Relaxed structures: PdCu3

Biaxial strain was applied to PdCu3 in the (001) plane. Positive strain is tensile. The atoms and the rest of the lattice relaxed, so that the only stress is the imposed one.

PdCu3 (Pm-3m), -0.8% biaxial strain in the (001) plane, relaxed in PBEsol (our DFT code):
{"group": "P4/mmm", "cell": {"a": 3.624, "c": 3.694}, "sites": [["Cu", "1c", 0.5, 0.5, 0], ["Cu", "2e", 0, 0.5, 0.5], ["Pd", "1a", 0, 0, 0]]}

PdCu3 (Pm-3m), -0.8% biaxial strain in the (001) plane, relaxed in optB86b-vdW (VASP):
{"group": "P4/mmm", "cell": {"a": 3.658, "c": 3.727}, "sites": [["Cu", "1c", 0.5, 0.5, 0], ["Cu", "2e", 0, 0.5, 0.5], ["Pd", "1a", 0, 0, 0]]}

PdCu3 (Pm-3m), -0.8% biaxial strain in the (001) plane, relaxed in r2SCAN (our DFT code):
{"group": "P4/mmm", "cell": {"a": 3.643, "c": 3.712}, "sites": [["Cu", "1c", 0.5, 0.5, 0], ["Cu", "2e", 0, 0.5, 0.5], ["Pd", "1a", 0, 0, 0]]}

PdCu3 (Pm-3m), +0.8% biaxial strain in the (001) plane, relaxed in PBEsol (our DFT code):
{"group": "P4/mmm", "cell": {"a": 3.683, "c": 3.614}, "sites": [["Cu", "1c", 0.5, 0.5, 0], ["Cu", "2e", 0, 0.5, 0.5], ["Pd", "1a", 0, 0, 0]]}

PdCu3 (Pm-3m), +0.8% biaxial strain in the (001) plane, relaxed in optB86b-vdW (VASP):
{"group": "P4/mmm", "cell": {"a": 3.717, "c": 3.648}, "sites": [["Cu", "1c", 0.5, 0.5, 0], ["Cu", "2e", 0, 0.5, 0.5], ["Pd", "1a", 0, 0, 0]]}

PdCu3 (Pm-3m), +0.8% biaxial strain in the (001) plane, relaxed in r2SCAN (our DFT code):
{"group": "P4/mmm", "cell": {"a": 3.702, "c": 3.632}, "sites": [["Cu", "1c", 0.5, 0.5, 0], ["Cu", "2e", 0, 0.5, 0.5], ["Pd", "1a", 0, 0, 0]]}

PdCu3 (Pm-3m), +1.6% biaxial strain in the (001) plane, relaxed in PBEsol (our DFT code):
{"group": "P4/mmm", "cell": {"a": 3.712, "c": 3.57}, "sites": [["Cu", "1c", 0.5, 0.5, 0], ["Cu", "2e", 0, 0.5, 0.5], ["Pd", "1a", 0, 0, 0]]}

PdCu3 (Pm-3m), +1.6% biaxial strain in the (001) plane, relaxed in optB86b-vdW (VASP):
{"group": "P4/mmm", "cell": {"a": 3.747, "c": 3.605}, "sites": [["Cu", "1c", 0.5, 0.5, 0], ["Cu", "2e", 0, 0.5, 0.5], ["Pd", "1a", 0, 0, 0]]}

PdCu3 (Pm-3m), +1.6% biaxial strain in the (001) plane, relaxed in r2SCAN (our DFT code):
{"group": "P4/mmm", "cell": {"a": 3.731, "c": 3.589}, "sites": [["Cu", "1c", 0.5, 0.5, 0], ["Cu", "2e", 0, 0.5, 0.5], ["Pd", "1a", 0, 0, 0]]}

PdCu3 (Pm-3m), +1.6% biaxial strain in the (001) plane, other dimensions held, relaxed in PBEsol (our DFT code):
{"group": "P4/mmm", "cell": {"a": 3.712, "c": 3.654}, "sites": [["Cu", "1c", 0.5, 0.5, 0], ["Cu", "2e", 0, 0.5, 0.5], ["Pd", "1a", 0, 0, 0]]}

PdCu3 (Pm-3m), +1.6% biaxial strain in the (001) plane, other dimensions held, relaxed in optB86b-vdW (VASP):
{"group": "P4/mmm", "cell": {"a": 3.747, "c": 3.688}, "sites": [["Cu", "1c", 0.5, 0.5, 0], ["Cu", "2e", 0, 0.5, 0.5], ["Pd", "1a", 0, 0, 0]]}

PdCu3 (Pm-3m), +1.6% biaxial strain in the (001) plane, other dimensions held, relaxed in r2SCAN (our DFT code):
{"group": "P4/mmm", "cell": {"a": 3.731, "c": 3.673}, "sites": [["Cu", "1c", 0.5, 0.5, 0], ["Cu", "2e", 0, 0.5, 0.5], ["Pd", "1a", 0, 0, 0]]}
